Computed properties of Zr2CoNiPb2 (P-4m2)

This crystal was derived from ZrNiBi (F-43m) by replacing 50% of the Ni by Co in an ordered pattern, then replacing Bi by Pb.

The geometry is from r2SCAN (500 eV cutoff) under symmetry constraints. Values from the hybrid HSE06 and PBEsol follow a separate relaxation.

Computing times, on virtual CPUs of a shared AMD EPYC server
Method | k-points | One run
r2SCAN | 9×9×6 | 3.2 min on 2 CPUs
PBEsol | 9×9×6 | 1.9 min on 1 CPU
r2SCAN+rVV10 | 9×9×6 | 1.8 min on 1 CPU
HSE06 | 7×7×5 | 2 min on 8 CPUs
PBEsol+DMFT (w2dynamics) | 10×10×6 | not given
One run is the wall time to compute the 6-atom cell from scratch, at fixed geometry with those k-points, plus any analysis of its bands, orbitals and charges, which differs between methods. DMFT's k-points and times are for primitive cells, which can have fewer atoms, and one run covers its bands and all the iterations of its loop.

r2SCAN tends to overstate a metal's moments. HSE06 tends to make a metal's bands too wide and its moments too large, so a GGA is often nearer to measurement. The density of states is a broadened average over interpolated bands, and can be 20% or more from the value at the Fermi level itself. Bulk Zr2CoNiPb2 was computed with parallel spins. At its relaxed geometry under PBEsol, the lower of two antiparallel starts ends within 15 meV per magnetic atom, so the true order is left open. That test may not hold for r2SCAN, which finds much larger moments.

The crystal is tetragonal (P-4m2). Its primitive cell in POSCAR format:
Zr2CoNiPb2
1.0
3.1107 3.1107 0
-3.1107 3.1107 0
0 0 6.2112
Ni Co Zr Pb
1 1 2 2
Direct
0.5 0 0.75
0 0.5 0.25
0 0 0.9986
0.5 0.5 0.5014
0 0 0.4972
0.5 0.5 0.0028

At 0 K, PBEsol finds no imaginary vibration at the zone centre.

Property | r2SCAN | HSE06 | PBEsol
Formation energy (eV/atom) | −0.350 | −0.382 | −0.321
Spin moment per atom (μB) | 0.16 | 0.16 | 0.11
Volume per atom (Å³) | 20.03 | 19.93 | 19.48
Bulk modulus (GPa) | 116 | n/a | 124
Density of states at E_F (states/eV per atom) | 0.53 | 0.15 | 1.05
Shear modulus (GPa) | 61 | n/a | 50

It has no band gap in r2SCAN, and the states at the Fermi level are mainly Co d and Zr d. It has none in HSE06 either. Dynamical mean-field theory (PBEsol+DMFT in w2dynamics; U = 7.3 eV and J = 0.88 eV on Co d) describes the paramagnet at 600 K. Such results depend on U and J. The paramagnet is a Fermi liquid. It has a mass enhancement of 1.5 and no large unscreened d moment.